Relaxed structures: Y2RhGa3

Films of Y2RhGa3 with (10-10) faces were cut to different thicknesses. Each has the bulk's composition, and bare surfaces. Indices refer to the conventional cell of the ordered crystal (P63/mmc). The in-plane lattice was held at the bulk's, and all atoms relaxed.

Y2RhGa3 (P63/mmc), relaxed in PBEsol:
{"group": "P6_3/mmc", "cell": {"a": 5.447, "c": 8.512}, "sites": [["Ga", "6h", 0.1648, 0.3297, 0.75], ["Rh", "2a", 0, 0, 0], ["Y", "4f", "1/3", "2/3", 0.0532]]}

Y2RhGa3 (P63/mmc), relaxed in r2SCAN+rVV10:
{"group": "P6_3/mmc", "cell": {"a": 5.464, "c": 8.567}, "sites": [["Ga", "6h", 0.1648, 0.3296, 0.75], ["Rh", "2a", 0, 0, 0], ["Y", "4f", "1/3", "2/3", 0.0533]]}

The (10-10) surface of Y2RhGa3 (P63/mmc), 4.7 Å film, relaxed in r2SCAN:
12
Lattice="5.4879 0 0 0 8.5892 0 0 0 16.1446" pbc="T T F"
Ga 2.744 2.147 6.278
Y 0 0.355 6.44
Y 0 3.94 6.44
Ga 1.401 6.442 7.53
Ga 4.087 6.442 7.53
Rh 2.744 0 8.072
Rh 2.744 4.295 8.072
Ga 1.401 2.147 8.614
Ga 4.087 2.147 8.614
Y 0 4.649 9.705
Y 0 8.234 9.705
Ga 2.744 6.442 9.866

The (10-10) surface of Y2RhGa3 (P63/mmc), 4.7 Å film, relaxed in PBEsol:
12
Lattice="5.4467 0 0 0 8.5117 0 0 0 16.1446" pbc="T T F"
Ga 2.723 2.128 6.307
Y 0 0.369 6.467
Y 0 3.887 6.467
Ga 1.38 6.384 7.505
Ga 4.067 6.384 7.505
Rh 2.723 0 8.072
Rh 2.723 4.256 8.072
Ga 1.38 2.128 8.64
Ga 4.067 2.128 8.64
Y 0 4.625 9.678
Y 0 8.143 9.678
Ga 2.723 6.384 9.838

The (10-10) surface of Y2RhGa3 (P63/mmc), 4.7 Å film, relaxed in r2SCAN+rVV10:
12
Lattice="5.4636 0 0 0 8.5669 0 0 0 16.1446" pbc="T T F"
Ga 2.732 2.142 6.287
Y 0 0.353 6.438
Y 0 3.93 6.438
Ga 1.391 6.425 7.526
Ga 4.073 6.425 7.526
Rh 2.732 0 8.072
Rh 2.732 4.283 8.072
Ga 1.391 2.142 8.619
Ga 4.073 2.142 8.619
Y 0 4.637 9.707
Y 0 8.214 9.707
Ga 2.732 6.425 9.857

The (10-10) surface of Y2RhGa3 (P63/mmc), 9.4 Å film, relaxed in r2SCAN:
24
Lattice="5.4879 0 0 0 8.5892 0 0 0 20.8615" pbc="T T F"
Ga 2.744 2.147 6.369
Y 0 0.417 6.47
Y 0 3.878 6.47
Ga 1.382 6.442 7.329
Ga 4.106 6.442 7.329
Rh 2.744 4.33 8.15
Rh 2.744 8.553 8.15
Ga 1.382 2.147 8.718
Ga 4.106 2.147 8.718
Y 0 4.743 9.705
Ga 2.744 6.442 9.676
Y 0 8.141 9.705
Y 2.744 0.449 11.156
Ga 0 2.147 11.185
Y 2.744 3.846 11.156
Ga 1.362 6.442 12.144
Ga 4.126 6.442 12.144
Rh 0 0.036 12.712
Rh 0 4.259 12.712
Ga 1.362 2.147 13.533
Ga 4.126 2.147 13.533
Y 2.744 4.712 14.392
Y 2.744 8.172 14.392
Ga 0 6.442 14.492

The (10-10) surface of Y2RhGa3 (P63/mmc), 9.4 Å film, relaxed in PBEsol:
24
Lattice="5.4467 0 0 0 8.5117 0 0 0 20.8615" pbc="T T F"
Ga 2.723 2.128 6.408
Y 0 0.424 6.516
Y 0 3.832 6.516
Ga 1.365 6.384 7.337
Ga 4.082 6.384 7.337
Rh 2.723 4.29 8.15
Rh 2.723 8.477 8.15
Ga 1.367 2.128 8.75
Ga 4.08 2.128 8.75
Y 0 4.698 9.713
Ga 2.723 6.384 9.682
Y 0 8.07 9.713
Y 2.723 0.442 11.148
Y 2.723 3.814 11.148
Ga 0 2.128 11.179
Ga 1.356 6.384 12.111
Ga 4.09 6.384 12.111
Rh 0 0.034 12.712
Rh 0 4.222 12.712
Ga 1.359 2.128 13.524
Ga 4.088 2.128 13.524
Y 2.723 4.68 14.345
Y 2.723 8.088 14.345
Ga 0 6.384 14.453

The (10-10) surface of Y2RhGa3 (P63/mmc), 9.4 Å film, relaxed in r2SCAN+rVV10:
24
Lattice="5.4636 0 0 0 8.5669 0 0 0 20.8615" pbc="T T F"
Ga 2.732 2.142 6.383
Y 0 0.417 6.475
Y 0 3.866 6.475
Ga 1.375 6.425 7.337
Ga 4.088 6.425 7.337
Rh 2.732 4.319 8.156
Rh 2.732 8.532 8.156
Ga 1.374 2.142 8.727
Ga 4.089 2.142 8.727
Y 0 4.733 9.704
Ga 2.732 6.425 9.681
Y 0 8.118 9.704
Y 2.732 0.449 11.157
Ga 0 2.142 11.18
Y 2.732 3.834 11.157
Ga 1.357 6.425 12.134
Ga 4.106 6.425 12.134
Rh 0 0.035 12.705
Rh 0 4.248 12.705
Ga 1.357 2.142 13.525
Ga 4.107 2.142 13.525
Y 2.732 4.7 14.386
Y 2.732 8.15 14.386
Ga 0 6.425 14.478

The (10-10) surface of Y2RhGa3 (P63/mmc), 14.2 Å film, relaxed in r2SCAN:
36
Lattice="5.4879 0 0 0 8.5892 0 0 0 25.5784" pbc="T T F"
Ga 2.744 2.147 6.341
Y 0 0.413 6.425
Y 0 3.882 6.425
Ga 1.377 6.442 7.301
Ga 4.111 6.442 7.301
Rh 2.744 4.321 8.138
Rh 2.744 8.563 8.138
Ga 1.386 2.147 8.7
Ga 4.101 2.147 8.7
Y 0 4.728 9.645
Ga 2.744 6.442 9.642
Y 0 8.156 9.645
Y 2.744 0.45 11.182
Ga 0 2.147 11.21
Y 2.744 3.845 11.182
Ga 1.355 6.442 12.023
Ga 4.133 6.442 12.023
Rh 0 0 12.789
Rh 0 4.295 12.789
Ga 1.355 2.147 13.555
Ga 4.133 2.147 13.555
Y 2.744 4.744 14.396
Ga 0 6.442 14.369
Y 2.744 8.14 14.396
Y 0 0.433 15.933
Ga 2.744 2.147 15.936
Y 0 3.862 15.933
Ga 1.386 6.442 16.878
Ga 4.101 6.442 16.878
Rh 2.744 0.026 17.44
Rh 2.744 4.268 17.44
Ga 1.377 2.147 18.277
Ga 4.111 2.147 18.277
Y 0 4.708 19.153
Ga 2.744 6.442 19.238
Y 0 8.176 19.153

The (10-10) surface of Y2RhGa3 (P63/mmc), 14.2 Å film, relaxed in PBEsol:
36
Lattice="5.4467 0 0 0 8.5117 0 0 0 25.5784" pbc="T T F"
Ga 2.723 2.128 6.398
Y 0 0.423 6.493
Y 0 3.833 6.493
Ga 1.361 6.384 7.328
Ga 4.086 6.384 7.328
Rh 2.723 4.281 8.157
Rh 2.723 8.486 8.157
Ga 1.371 2.128 8.751
Ga 4.076 2.128 8.751
Y 0 4.685 9.671
Ga 2.723 6.384 9.664
Y 0 8.082 9.671
Y 2.723 0.44 11.194
Ga 0 2.128 11.215
Y 2.723 3.816 11.194
Ga 1.349 6.384 12.027
Ga 4.098 6.384 12.027
Rh 0 0 12.789
Rh 0 4.256 12.789
Ga 1.349 2.128 13.551
Ga 4.098 2.128 13.551
Y 2.723 4.696 14.385
Ga 0 6.384 14.363
Y 2.723 8.072 14.385
Y 0 0.43 15.907
Ga 2.723 2.128 15.915
Y 0 3.826 15.907
Ga 1.371 6.384 16.827
Ga 4.076 6.384 16.827
Rh 2.723 0.026 17.422
Rh 2.723 4.23 17.422
Ga 1.361 2.128 18.25
Ga 4.086 2.128 18.25
Y 0 4.678 19.085
Y 0 8.089 19.085
Ga 2.723 6.384 19.18

The (10-10) surface of Y2RhGa3 (P63/mmc), 14.2 Å film, relaxed in r2SCAN+rVV10:
36
Lattice="5.4636 0 0 0 8.5669 0 0 0 25.5784" pbc="T T F"
Y 0 0.414 6.441
Ga 2.732 2.142 6.365
Y 0 3.87 6.441
Ga 1.371 6.425 7.319
Ga 4.093 6.425 7.319
Rh 2.732 4.309 8.155
Rh 2.732 8.541 8.155
Ga 1.378 2.142 8.719
Ga 4.086 2.142 8.719
Y 0 4.718 9.656
Ga 2.732 6.425 9.658
Y 0 8.133 9.656
Y 2.732 0.453 11.189
Ga 0 2.142 11.213
Y 2.732 3.831 11.189
Ga 1.351 6.425 12.025
Ga 4.113 6.425 12.025
Rh 0 0 12.789
Rh 0 4.283 12.789
Ga 1.351 2.142 13.554
Ga 4.113 2.142 13.554
Y 2.732 4.736 14.389
Ga 0 6.425 14.365
Y 2.732 8.114 14.389
Y 0 0.434 15.922
Ga 2.732 2.142 15.921
Y 0 3.849 15.922
Ga 1.378 6.425 16.86
Ga 4.086 6.425 16.86
Rh 2.732 0.026 17.423
Rh 2.732 4.257 17.423
Ga 1.371 2.142 18.259
Ga 4.093 2.142 18.259
Y 0 4.697 19.137
Y 0 8.153 19.137
Ga 2.732 6.425 19.214
